Computed properties of EuPdAgAs2 (P4/nmm)

This crystal was derived from EuPdPtAs2 (P4/nmm; itself made from SrPt2As2 by substitution) by replacing Pt by Ag.

We optimised the atoms and lattice with plane-wave PBE in VASP, keeping the symmetry. We then ran all-electron WC (FLEUR) on the result. For comparison we relaxed it with the machine-learned potential MACE-MPA-0.

Computing times, on virtual CPUs of a shared server
Method | k-points | One run
PBE (VASP) | 7×7×3 | 3 min on 16 CPUs
MACE-MPA-0 | n/a | under 1 s on 1 CPU
One run is the wall time to compute the 10-atom cell from scratch, at fixed geometry with those k-points, plus any analysis of its bands, orbitals and charges, which differs between methods.

The density of states is a broadened average over interpolated bands, and can be 20% or more from the value at the Fermi level itself. The orbitals' densities at the program's own Fermi level add up to more than the PBE density of states. Two such values in three are over 10% too low, and some by half. PBE: Without U the 4f levels lie too near the Fermi level. WC: The open 4f shell is treated as ordinary bands, which puts it at or too near the Fermi level, so gaps aren't realistic. The spins were started parallel, and another order may lie lower.

The crystal is tetragonal (P4/nmm). Its primitive cell in POSCAR format:
EuPdAgAs2
1.0
-4.4595 0 0
0 -4.4595 0
0 0 10.5194
As Pd Eu Ag
4 2 2 2
Direct
0 0.5 0.8509
0.5 0 0.1491
0.5 0.5 0.5
0 0 0.5
0 0.5 0.6161
0.5 0 0.3839
0 0.5 0.2629
0.5 0 0.7371
0.5 0.5 0
0 0 0

Property | PBE | MACE-MPA-0 | WC
Formation energy (eV/atom) | −0.680 | −0.683 | n/a
Spin moment per atom (μB) | 1.36 | n/a | 1.36
Volume per atom (Å³) | 20.92 | 21.10 | n/a
Bulk modulus (GPa) | n/a | 69 | n/a
Density of states at E_F (states/eV per atom) | 0.77 | n/a | 0.67

It has no band gap in PBE, and the states at the Fermi level are mainly Eu f. Local-orbital PBE in the program PySCF disagrees on the density of states at E_F, giving 0.31 states/eV per atom.

At 0 K, MACE-MPA-0 finds no imaginary vibration in a supercell of 40 atoms.